Relaxed structures: InGaAl2N4

Hydrostatic pressure was applied to InGaAl2N4. The atoms and the lattice relaxed at each pressure.

InGaAl2N4 (I-4), at 2.5 GPa, relaxed in PBEsol:
{"group": "I-4", "cell": {"a": 4.544, "c": 9.013}, "sites": [["Al", "2a", 0, 0, 0], ["Al", "2c", 0, 0.5, 0.25], ["Ga", "2b", 0, 0, 0.5], ["In", "2d", 0, 0.5, 0.75], ["N", "8g", 0.2207, 0.2672, 0.1176]]}

InGaAl2N4 (I-4), at 5 GPa, relaxed in PBEsol:
{"group": "I-4", "cell": {"a": 4.525, "c": 8.973}, "sites": [["Al", "2a", 0, 0, 0], ["Al", "2c", 0, 0.5, 0.25], ["Ga", "2b", 0, 0, 0.5], ["In", "2d", 0, 0.5, 0.75], ["N", "8g", 0.2206, 0.2673, 0.1175]]}

InGaAl2N4 (I-4), at 7.5 GPa, relaxed in PBEsol:
{"group": "I-4", "cell": {"a": 4.507, "c": 8.934}, "sites": [["Al", "2a", 0, 0, 0], ["Al", "2c", 0, 0.5, 0.25], ["Ga", "2b", 0, 0, 0.5], ["In", "2d", 0, 0.5, 0.75], ["N", "8g", 0.2206, 0.2674, 0.1175]]}

InGaAl2N4 (I-4), at 10 GPa, relaxed in PBEsol:
{"group": "I-4", "cell": {"a": 4.49, "c": 8.898}, "sites": [["Al", "2a", 0, 0, 0], ["Al", "2c", 0, 0.5, 0.25], ["Ga", "2b", 0, 0, 0.5], ["In", "2d", 0, 0.5, 0.75], ["N", "8g", 0.2205, 0.2675, 0.1174]]}
